Relaxed structures: MoIr3Al2

In MoIr3Al2, every Mo atom was replaced by Nb or Ta. Each began in the structure of MoIr3Al2, and the atoms and the lattice relaxed within its symmetry.

MoIr3Al2 (P4/mmm), relaxed in PBEsol (GPAW):
{"group": "P4/mmm", "cell": {"a": 2.872, "c": 10.019}, "sites": [["Al", "2g", 0, 0, 0.3433], ["Ir", "1d", 0.5, 0.5, 0.5], ["Ir", "2h", 0.5, 0.5, 0.184], ["Mo", "1a", 0, 0, 0]]}

MoIr3Al2 (P4/mmm), relaxed in SG4 (VASP):
{"group": "P4/mmm", "cell": {"a": 2.873, "c": 9.988}, "sites": [["Al", "2g", 0, 0, 0.3435], ["Ir", "1d", 0.5, 0.5, 0.5], ["Ir", "2h", 0.5, 0.5, 0.1849], ["Mo", "1a", 0, 0, 0]]}

MoIr3Al2 (P4/mmm), relaxed in LDA (SIESTA):
{"group": "P4/mmm", "cell": {"a": 2.858, "c": 9.926}, "sites": [["Al", "2g", 0, 0, 0.3435], ["Ir", "1d", 0.5, 0.5, 0.5], ["Ir", "2h", 0.5, 0.5, 0.1855], ["Mo", "1a", 0, 0, 0]]}

NbIr3Al2 (P4/mmm), relaxed in PBEsol (GPAW):
{"group": "P4/mmm", "cell": {"a": 2.907, "c": 10.019}, "sites": [["Al", "2g", 0, 0, 0.3437], ["Ir", "1d", 0.5, 0.5, 0.5], ["Ir", "2h", 0.5, 0.5, 0.1892], ["Nb", "1a", 0, 0, 0]]}

NbIr3Al2 (P4/mmm), relaxed in SG4 (VASP):
{"group": "P4/mmm", "cell": {"a": 2.907, "c": 9.998}, "sites": [["Al", "2g", 0, 0, 0.344], ["Ir", "1d", 0.5, 0.5, 0.5], ["Ir", "2h", 0.5, 0.5, 0.1899], ["Nb", "1a", 0, 0, 0]]}

TaIr3Al2 (P4/mmm), relaxed in SG4 (VASP):
{"group": "P4/mmm", "cell": {"a": 2.908, "c": 10.0}, "sites": [["Al", "2g", 0, 0, 0.3441], ["Ir", "1d", 0.5, 0.5, 0.5], ["Ir", "2h", 0.5, 0.5, 0.1897], ["Ta", "1a", 0, 0, 0]]}

TaIr3Al2 (P4/mmm), relaxed in LDA (SIESTA):
{"group": "P4/mmm", "cell": {"a": 2.888, "c": 9.928}, "sites": [["Al", "2g", 0, 0, 0.344], ["Ir", "1d", 0.5, 0.5, 0.5], ["Ir", "2h", 0.5, 0.5, 0.1894], ["Ta", "1a", 0, 0, 0]]}
